Crystal record: AcLaTl2Te4 (P2/m)

AcLaTl2Te4 was derived from AcLaTl2Se4 (P2/m) by replacing Se by Te.

How was it computed?
HSE06: hybrid DFT (our DFT code), gave the structure
r2SCAN: meta-GGA DFT (our DFT code), relaxed for itself
SevenNet-l3i5: machine-learned potential, relaxed for itself

Computing times, on virtual CPUs of a shared Intel Xeon server
Method | k-points | One run
HSE06 (our DFT code) | 2×4×2 | 2.2 min on 2 CPUs
r2SCAN (our DFT code) | 3×5×3 | 2.6 min on 1 CPU
rSCAN (VASP) | 3×5×3 | not given
MGGAC (VASP) | 3×5×3 | not given
DD-PBE0 (our DFT code) | 2×3×2 | 74 s on 2 CPUs
SevenNet-l3i5 | n/a | under 1 s on 1 CPU
One run is the wall time to compute the 8-atom cell from scratch, at fixed geometry with those k-points, plus any analysis of its bands, orbitals and charges, which differs between methods. One run of DD-PBE0 (our DFT code) leaves out the run for its permittivity. Semilocal runs correct the energies, forces and stresses of HSE06 (our DFT code) for a coarse k-mesh, and a single run's time leaves them out.

Spin-orbit coupling is left out of the properties listed below, though the crystal holds Ac, Te and Tl. The HSE06 k-mesh is coarse, which can put its gap about 0.05 eV off.

Where are the atoms?
The crystal is monoclinic, P2/m (No. 10), with a = 8.199 Å, b = 4.733 Å, c = 8.585 Å, β = 108.5°. Its sites are Te 2m (0.234, 0, 0.723), 2n (0.251, 1/2, 0.274); La 1f (0, 1/2, 1/2); Tl 1a (0, 0, 0), 1e (1/2, 1/2, 0); Ac 1g (1/2, 0, 1/2). Ac has 6 Te at 3.32 Å; La has 6 Te at 3.25 to 3.26 Å; Tl has 6 Te at 3.50 to 3.57 Å.

What does the calculation predict?
Property | Method and value
Band gap (eV) | HSE06 gives 1.63, r2SCAN gives 1.47
Formation energy (eV/atom) | HSE06 gives −1.335, r2SCAN gives −1.356, SevenNet-l3i5 gives −1.167
Volume per atom (Å³) | HSE06 gives 39.48, r2SCAN gives 39.58, SevenNet-l3i5 gives 40.16
Bulk modulus (GPa) | HSE06 gives 28, r2SCAN gives 29, SevenNet-l3i5 gives 26
Harmonic-mean hole mass (m_e) | r2SCAN gives 0.29
Shear modulus (GPa) | HSE06 gives 16, r2SCAN gives 16, SevenNet-l3i5 gives 10

In HSE06 the gap is indirect. PBEsol in our DFT code disagrees on the band gap, giving 0.87 eV.

What is known of its stability?
At 0 K, PBEsol in our DFT code finds no imaginary vibration at the zone centre.